Crystal record: Al3Ga5P4As4 (P-1)

This crystal was modelled from Al2PAs (C2/m; itself made from AlAs by substitution) by replacing 62.5% of the Al by Ga in an ordered pattern.

Method
Our DFT code relaxed the cell in PBEsol, with our DFT code's soft PAW datasets, plane waves to 420 eV, Gaussian smearing of 0.1 eV. A copy was also relaxed with the hybrid HSE06 (our DFT code).

Computing times, on virtual CPUs of a shared AMD EPYC server
Method | k-points | One run
PBEsol (our DFT code) | 6×6×5 | 2.7 min on 1 CPU
SCAN+rVV10 (VASP) | 6×6×5 | not given
r2SCAN (our DFT code) | 6×6×5 | 72 s on 2 CPUs
HISS+SOC (our DFT code) | 6×6×5 | 12 min on 16 CPUs
HSE06 (our DFT code) | 6×6×5 | 3.8 min on 12 CPUs
HSE06 (VASP) | 6×6×6 | not given
One run is the wall time to compute the 16-atom cell from scratch, at fixed geometry with those k-points, plus any analysis of its bands, orbitals and charges, which differs between methods. HSE06 (VASP) takes its exact exchange from every second k-point along each axis.

A machine-learned potential finds that this structure, once disturbed, distorts and gains at least 242 meV per atom. The formation energy's elemental references include orthorhombic P. HSE06 tends to make a metal's bands too wide and its moments too large, so a GGA is often nearer to measurement. The density of states is a broadened average over interpolated bands, and can be 20% or more from the value at the Fermi level itself. A review of the runs doubts the volume per atom, density of states and formation energy from HSE06 (our DFT code), as this method may have relaxed the cell to another structure than the given one.

Structure
The crystal is triclinic (P-1). Its primitive cell in POSCAR format:
Al3Ga5P4As4
1.0
-3.7543 -1.8107 -5.6363
-6.8935 1.845 -0.0507
-0.0305 7.2658 0.0125
Ga Al P As
5 3 4 4
Direct
0.771 0.7253 0.5101
0 0 0
0 0 0.5
0.229 0.2747 0.4899
0.5 0.5 0
0.7707 0.7209 0.0109
0.2293 0.2791 0.9891
0.5 0.5 0.5
0.7922 0.4611 0.8305
0.7856 0.459 0.3324
0.2144 0.541 0.6676
0.2078 0.5389 0.1695
0.7002 0.0394 0.1625
0.7061 0.0426 0.6684
0.2939 0.9574 0.3316
0.2998 0.9606 0.8375

Properties
Property | PBEsol | HSE06
Formation energy (eV/atom) | −0.124 | −0.139
Volume per atom (Å³) | 17.52 | 18.67
Density of states within 0.4 eV of E_F (states/eV per atom) | 0.35 | 0.15

It has no band gap in PBEsol, and the states at the Fermi level are mainly As p and P p. It has none in HISS+SOC or HSE06 either.

Stability
At 0 K, PBEsol finds no imaginary vibration at the zone centre, though the machine-learned potential PET-OMat-S finds it unstable, with imaginary vibration at the zone centre (down to 30i cm⁻¹).